Relaxed structures: Pb3SSe2

In Pb3SSe2, every Pb atom was replaced by Zn, Ge, Cd or Sn. Each began in the structure of Pb3SSe2, and the atoms and the lattice relaxed within its symmetry.

Zn3SSe2 (Immm), unstable to distortion according to a learned potential, relaxed in PBEsol (GPAW):
{"group": "Immm", "cell": {"a": 3.647, "b": 5.198, "c": 11.046}, "sites": [["S", "2d", 0, 0.5, 0], ["Se", "4j", 0, 0.5, 0.3327], ["Zn", "2a", 0, 0, 0], ["Zn", "4i", 0, 0, 0.3448]]}

Sn3SSe2 (Immm), held on the lattice of Pb3SSe2, relaxed in PBEsol (GPAW):
{"group": "Immm", "cell": {"a": 4.259, "b": 6.034, "c": 12.786}, "sites": [["S", "2d", 0, 0.5, 0], ["Se", "4j", 0, 0.5, 0.3315], ["Sn", "2a", 0, 0, 0], ["Sn", "4i", 0, 0, 0.3398]]}
